Relaxed structures: YCu2Sn2

In YCu2Sn2, every Cu atom was replaced by Li, Zn, Pd or Au. Each began in the structure of YCu2Sn2, and the atoms and the lattice relaxed within its symmetry.

YCu2Sn2 (P4/nmm), unstable to distortion according to a learned potential, relaxed in PBEsol:
{"group": "P4/nmm", "origin": 2, "cell": {"a": 4.308, "c": 10.651}, "sites": [["Cu", "2a", 0.25, 0.75, 0], ["Cu", "2c", 0.25, 0.25, 0.3603], ["Sn", "2b", 0.25, 0.75, 0.5], ["Sn", "2c", 0.25, 0.25, 0.1292], ["Y", "2c", 0.25, 0.25, 0.7636]]}

YCu2Sn2 (P4/nmm), unstable to distortion according to a learned potential, relaxed in HSEsol:
{"group": "P4/nmm", "origin": 2, "cell": {"a": 4.296, "c": 10.712}, "sites": [["Cu", "2a", 0.25, 0.75, 0], ["Cu", "2c", 0.25, 0.25, 0.3593], ["Sn", "2b", 0.25, 0.75, 0.5], ["Sn", "2c", 0.25, 0.25, 0.1294], ["Y", "2c", 0.25, 0.25, 0.764]]}

YLi2Sn2 (P4/nmm), relaxed in r2SCAN (doubtful: it relaxed to a cell whose proportions differ from the given one's by over 8%):
{"group": "P4/nmm", "origin": 2, "cell": {"a": 4.268, "c": 12.224}, "sites": [["Li", "2a", 0.25, 0.75, 0], ["Li", "2c", 0.25, 0.25, 0.3633], ["Sn", "2b", 0.25, 0.75, 0.5], ["Sn", "2c", 0.25, 0.25, 0.1552], ["Y", "2c", 0.25, 0.25, 0.7324]]}

YLi2Sn2 (P4/nmm), relaxed in HSEsol:
{"group": "P4/nmm", "origin": 2, "cell": {"a": 4.328, "c": 11.227}, "sites": [["Li", "2a", 0.25, 0.75, 0], ["Li", "2c", 0.25, 0.25, 0.361], ["Sn", "2b", 0.25, 0.75, 0.5], ["Sn", "2c", 0.25, 0.25, 0.14], ["Y", "2c", 0.25, 0.25, 0.7494]]}

YLi2Sn2 (P4/nmm), relaxed in HSE06:
{"group": "P4/nmm", "origin": 2, "cell": {"a": 4.365, "c": 11.362}, "sites": [["Li", "2a", 0.25, 0.75, 0], ["Li", "2c", 0.25, 0.25, 0.3607], ["Sn", "2b", 0.25, 0.75, 0.5], ["Sn", "2c", 0.25, 0.25, 0.1402], ["Y", "2c", 0.25, 0.25, 0.7501]]}

YZn2Sn2 (P4/nmm), unstable to distortion according to a learned potential, relaxed in r2SCAN:
{"group": "P4/nmm", "origin": 2, "cell": {"a": 4.471, "c": 11.29}, "sites": [["Sn", "2b", 0.25, 0.75, 0.5], ["Sn", "2c", 0.25, 0.25, 0.1371], ["Y", "2c", 0.25, 0.25, 0.7402], ["Zn", "2a", 0.25, 0.75, 0], ["Zn", "2c", 0.25, 0.25, 0.3612]]}

YZn2Sn2 (P4/nmm), unstable to distortion according to a learned potential, relaxed in HSEsol:
{"group": "P4/nmm", "origin": 2, "cell": {"a": 4.426, "c": 11.26}, "sites": [["Sn", "2b", 0.25, 0.75, 0.5], ["Sn", "2c", 0.25, 0.25, 0.1381], ["Y", "2c", 0.25, 0.25, 0.7414], ["Zn", "2a", 0.25, 0.75, 0], ["Zn", "2c", 0.25, 0.25, 0.3611]]}

YZn2Sn2 (P4/nmm), unstable to distortion according to a learned potential, relaxed in HSE06:
{"group": "P4/nmm", "origin": 2, "cell": {"a": 4.485, "c": 11.376}, "sites": [["Sn", "2b", 0.25, 0.75, 0.5], ["Sn", "2c", 0.25, 0.25, 0.1384], ["Y", "2c", 0.25, 0.25, 0.7402], ["Zn", "2a", 0.25, 0.75, 0], ["Zn", "2c", 0.25, 0.25, 0.3615]]}

YPd2Sn2 (P4/nmm), relaxed in PBEsol:
{"group": "P4/nmm", "origin": 2, "cell": {"a": 4.402, "c": 10.911}, "sites": [["Pd", "2a", 0.25, 0.75, 0], ["Pd", "2c", 0.25, 0.25, 0.3634], ["Sn", "2b", 0.25, 0.75, 0.5], ["Sn", "2c", 0.25, 0.25, 0.1301], ["Y", "2c", 0.25, 0.25, 0.7612]]}

YPd2Sn2 (P4/nmm), relaxed in HSEsol:
{"group": "P4/nmm", "origin": 2, "cell": {"a": 4.397, "c": 10.83}, "sites": [["Pd", "2a", 0.25, 0.75, 0], ["Pd", "2c", 0.25, 0.25, 0.3638], ["Sn", "2b", 0.25, 0.75, 0.5], ["Sn", "2c", 0.25, 0.25, 0.129], ["Y", "2c", 0.25, 0.25, 0.7601]]}

YPd2Sn2 (P4/nmm), relaxed in HSE06:
{"group": "P4/nmm", "origin": 2, "cell": {"a": 4.437, "c": 10.936}, "sites": [["Pd", "2a", 0.25, 0.75, 0], ["Pd", "2c", 0.25, 0.25, 0.3636], ["Sn", "2b", 0.25, 0.75, 0.5], ["Sn", "2c", 0.25, 0.25, 0.1289], ["Y", "2c", 0.25, 0.25, 0.7606]]}

YAu2Sn2 (P4/nmm), unstable to distortion according to a learned potential, relaxed in r2SCAN:
{"group": "P4/nmm", "origin": 2, "cell": {"a": 4.468, "c": 11.774}, "sites": [["Au", "2a", 0.25, 0.75, 0], ["Au", "2c", 0.25, 0.25, 0.356], ["Sn", "2b", 0.25, 0.75, 0.5], ["Sn", "2c", 0.25, 0.25, 0.1354], ["Y", "2c", 0.25, 0.25, 0.7847]]}

YAu2Sn2 (P4/nmm), unstable to distortion according to a learned potential, relaxed in HSEsol:
{"group": "P4/nmm", "origin": 2, "cell": {"a": 4.399, "c": 11.739}, "sites": [["Au", "2a", 0.25, 0.75, 0], ["Au", "2c", 0.25, 0.25, 0.3552], ["Sn", "2b", 0.25, 0.75, 0.5], ["Sn", "2c", 0.25, 0.25, 0.1355], ["Y", "2c", 0.25, 0.25, 0.7816]]}

YAu2Sn2 (P4/nmm), unstable to distortion according to a learned potential, relaxed in HSE06:
{"group": "P4/nmm", "origin": 2, "cell": {"a": 4.448, "c": 11.849}, "sites": [["Au", "2a", 0.25, 0.75, 0], ["Au", "2c", 0.25, 0.25, 0.3549], ["Sn", "2b", 0.25, 0.75, 0.5], ["Sn", "2c", 0.25, 0.25, 0.1354], ["Y", "2c", 0.25, 0.25, 0.7836]]}

YAu2Sn2 (P4/nmm), held on the lattice of YCu2Sn2, relaxed in PBEsol:
{"group": "P4/nmm", "origin": 2, "cell": {"a": 4.308, "c": 10.651}, "sites": [["Au", "2a", 0.25, 0.75, 0], ["Au", "2c", 0.25, 0.25, 0.3609], ["Sn", "2b", 0.25, 0.75, 0.5], ["Sn", "2c", 0.25, 0.25, 0.1331], ["Y", "2c", 0.25, 0.25, 0.7619]]}

YAu2Sn2 (P4/nmm), held on the lattice of YCu2Sn2, relaxed in r2SCAN:
{"group": "P4/nmm", "origin": 2, "cell": {"a": 4.341, "c": 10.74}, "sites": [["Au", "2a", 0.25, 0.75, 0], ["Au", "2c", 0.25, 0.25, 0.3609], ["Sn", "2b", 0.25, 0.75, 0.5], ["Sn", "2c", 0.25, 0.25, 0.1331], ["Y", "2c", 0.25, 0.25, 0.7638]]}

YAu2Sn2 (P4/nmm), held on the lattice of YCu2Sn2, relaxed in HSEsol:
{"group": "P4/nmm", "origin": 2, "cell": {"a": 4.296, "c": 10.711}, "sites": [["Au", "2a", 0.25, 0.75, 0], ["Au", "2c", 0.25, 0.25, 0.3605], ["Sn", "2b", 0.25, 0.75, 0.5], ["Sn", "2c", 0.25, 0.25, 0.1337], ["Y", "2c", 0.25, 0.25, 0.7634]]}

YAu2Sn2 (P4/nmm), held on the lattice of YCu2Sn2, relaxed in HSE06:
{"group": "P4/nmm", "origin": 2, "cell": {"a": 4.338, "c": 10.873}, "sites": [["Au", "2a", 0.25, 0.75, 0], ["Au", "2c", 0.25, 0.25, 0.3598], ["Sn", "2b", 0.25, 0.75, 0.5], ["Sn", "2c", 0.25, 0.25, 0.1338], ["Y", "2c", 0.25, 0.25, 0.7648]]}
